MgLaCu2Sb2 (P-3m1)

This crystal was derived from MgLaNi2As2 (P-3m1) by replacing As by Sb, then replacing Ni by Cu.

How was it computed?
Structure relaxed by PBEsol in the program VASP. Also run on that structure: the hybrid HSE06 (VASP). Relaxed separately: the machine-learned potential PET-OMat-S and MS0 (VASP).

Computing times, on virtual CPUs of a shared Intel Xeon server
Method | k-points | One run
PBEsol (VASP) | 9×9×5 | not given
MS0 (VASP) | 9×9×5 | not given
r2SCAN (GPAW) | 9×9×5 | 2.7 min on 8 CPUs
HSE06 (VASP) | 8×8×4 | not given
PET-OMat-S | n/a | under 1 s on 1 CPU
One run is the wall time to compute the 6-atom cell from scratch, at fixed geometry with those k-points, plus any analysis of its bands, orbitals and charges, which differs between methods. HSE06 (VASP) takes its exact exchange from every second k-point along each axis.

HSE06 tends to make a metal's bands too wide and its moments too large, so a GGA is often nearer to measurement. MS0 is the first meta-GGA “made simple”. The density of states is a broadened average over interpolated bands, and can be 20% or more from the value at the Fermi level itself.

Where are the atoms?
The crystal is trigonal (P-3m1). Its primitive cell in extended XYZ format, in Å:
6
Lattice="4.4988 0 0 -2.2494 3.8961 0 0 0 7.1714" pbc="T T T"
Mg 0 0 3.586
Cu 0 2.597 2.272
Cu 2.249 1.299 4.9
Sb 0 2.597 5.203
Sb 2.249 1.299 1.969
La 0 0 0

What is known of its stability?
At 0 K, PET-OMat-S finds no imaginary vibration in a supercell of 48 atoms.

What does the calculation predict?
Property | PBEsol | HSE06 | PET-OMat-S | MS0
Formation energy (eV/atom) | −0.505 | n/a | −0.488 | −0.549
Volume per atom (Å³) | 20.95 | n/a | 21.63 | 21.04
Bulk modulus (GPa) | n/a | n/a | 69 | n/a
Density of states at E_F (states/eV per atom) | 0.36 | 0.26 | n/a | 0.34

It has no band gap in PBEsol. It has none in HSE06 either.